Monoclinic Pb2V4O9F2 from first principles

The starting structure is that of Pb2Ti4O9F2 (C2/m), with Ti replaced by V.

Method
VASP relaxed the atoms and the lattice in PBE+U, with PBE PAW potentials (O, F, V_pv, Pb_d), a 520 eV cutoff, Gaussian smearing of 0.05 eV, U = 3.25 eV on V d and 6×6×6 k-points along the computed cell's own vectors. r2SCAN was run once at that geometry, with no U, from the same starting spins. The spins are collinear and spin–orbit coupling is left out, so no moment has an orbital part. An atom's moment is the part within a sphere round it, so the atoms' moments needn't add up to the cell's. In a test, such moments on V to Ni lay typically 0.2 to 0.4 μB from measured ordered moments. In a test, a search of spin orders like the one below ended with antiparallel spins for three in four known antiferromagnets, and with parallel ones for seven in eight ferromagnets.

Computing times, on virtual CPUs of a shared server
Method | k-points | Work | Runs | Total CPU time
PBE+U (VASP) | 6×6×6 | 1 cell of 17 atoms, relaxed | 10 | 13 h
r2SCAN (VASP) | 6×6×6 | 1 cell of 17 atoms, fixed geometry | 1 | 2.9 h
A total includes any relaxation, mostly from another method's geometry, and further runs for band edges, spin states, other properties or references, whose cells and meshes can differ.

The PBE+U formation energy is against the pure elements, each relaxed by the same method but with no U on V. It includes the fitted corrections of Wang et al. (2021) that the Materials Project uses: −0.687 eV for each O, −0.462 eV for each F and −1.700 eV for each V. In a test on known compounds, such values lay typically 0.05 eV per atom from measured enthalpies, and over 0.18 in one case of ten. It doesn't show whether the crystal is stable against other compounds.

Structure
The crystal is monoclinic (C2/m). Its 17-atom cell in fractional coordinates:
a, b, c = 3.89, 7.625, 7.724 Å; α, β, γ = 82.69°, 104.59°, 104.78°
O 0.197 0.1547 0.2394
O 0.803 0.8453 0.7606
O 0.8463 0.269 0.4237
O 0.1537 0.731 0.5763
O 0.5 0 0
O 0.4351 0.5371 0.3331
O 0.5649 0.4629 0.6669
O 0.6218 0.8858 0.3578
O 0.3782 0.1142 0.6422
F 0.7126 0.3649 0.0603
F 0.2874 0.6351 0.9397
V 0.663 0.0928 0.2331
V 0.337 0.9072 0.7669
V 0.6261 0.6901 0.5621
V 0.3739 0.3099 0.4379
Pb 0.0813 0.3097 0.8528
Pb 0.9187 0.6903 0.1472

Spin moments in μB, in the same order of atoms:
PBE+U: −0.02 0.02 −0.01 0.01 0.00 −0.05 0.05 −0.05 0.05 0.00 0.00 1.02 −1.02 −1.02 1.02 0.00 0.00
r2SCAN: −0.02 0.02 −0.01 0.01 0.00 −0.06 0.06 −0.06 0.06 0.00 0.00 0.98 −0.98 −0.99 0.99 0.00 0.00

Results
Net spin moment of the 17-atom cell: PBE+U gives 0.00 μB, r2SCAN gives 0.00 μB
Formation energy: PBE+U gives −2.388 eV/atom
Volume: PBE+U gives 12.58 Å³ per atom

In PBE+U the state given has antiparallel spins that cancel, and a gap at the computed k-points. Its spins started with sizes of 3 μB on V. The crystal was first relaxed from a start with parallel spins, and two other patterns of signs were then tried at that geometry. The lower lay 12 meV per atom of V below the first state, so it was relaxed in its turn and is the one given. The first had parallel spins, with a net moment of 4.00 μB for this cell. An order that wasn't tried may lie lower. The relaxation kept the symmetry of the atoms and their starting spins. Any distortions of under 0.02 Å were then averaged out.